Cubic Er6Ni7Al16 from first principles

The starting structure is that of Sc6Pd7Al16 (Fm-3m), with Sc replaced by Er, and Pd replaced by Ni.

Method
VASP relaxed the atoms and the lattice in PBE, with PBE PAW potentials (Al, Ni_pv, Er_3), a 520 eV cutoff, Gaussian smearing of 0.1 eV and 4×4×4 k-points along the computed cell's own vectors. The spins are collinear and spin–orbit coupling is left out, so no moment has an orbital part. An atom's moment is the part within a sphere round it, so the atoms' moments needn't add up to the cell's.

Computing times, on virtual CPUs of a shared Intel Xeon server
Method | k-points | Work | Runs | Total CPU time
PBE (VASP) | 4×4×4 | 1 cell of 29 atoms, relaxed | 4 | 5.1 h
A total includes any relaxation, mostly from another method's geometry, and further runs for band edges, spin states, other properties or references, whose cells and meshes can differ.

The 4f electrons of Er are frozen in the core, as in Er³⁺, so no computed moment includes theirs. By Hund's rules the free ion has 9 μB, from spin and orbit together, and a crystal's field can lower that. The PBE formation energy is against the pure elements, each relaxed by the same method, and has no fitted corrections. In a test on known compounds, such values lay typically 0.05 eV per atom from measured enthalpies, and over 0.18 in one case of ten. It doesn't show whether the crystal is stable against other compounds.

Structure
The crystal is cubic, Fm-3m (No. 225), with a = 12.367 Å. These and the sites are of the conventional cell, and the computed one has 29 atoms.

Element | Site | Position | Spin moment in PBE, without the 4f electrons of Er (μB)
Al | 32f | 0.1193, 0.1193, 0.3807 | 0.00
Al | 32f | 0.1697, 0.1697, 0.1697 | 0.00
Ni | 4b | 0, 0, 1/2 | 0.00
Ni | 24d | 0, 1/4, 1/4 | 0.00
Er | 24e | 0, 0, 0.1997 | 0.00

Results
Net spin moment of the 29-atom cell, without the 4f electrons of Er: PBE gives 0.00 μB
Formation energy: PBE gives −0.576 eV/atom
Volume: PBE gives 16.30 Å³ per atom

In PBE the state given has no atom with a moment of 0.1 μB or more, and no gap or one of under 0.1 eV. Its spins started with sizes of 1.5 μB on Ni. The crystal was first relaxed from a start with parallel spins, and two other patterns of signs were then tried at that geometry. Both ended with much the same moments as the first. An order that wasn't tried may lie lower. The relaxation kept the symmetry of the atoms and their starting spins. Any distortions of under 0.02 Å were then averaged out.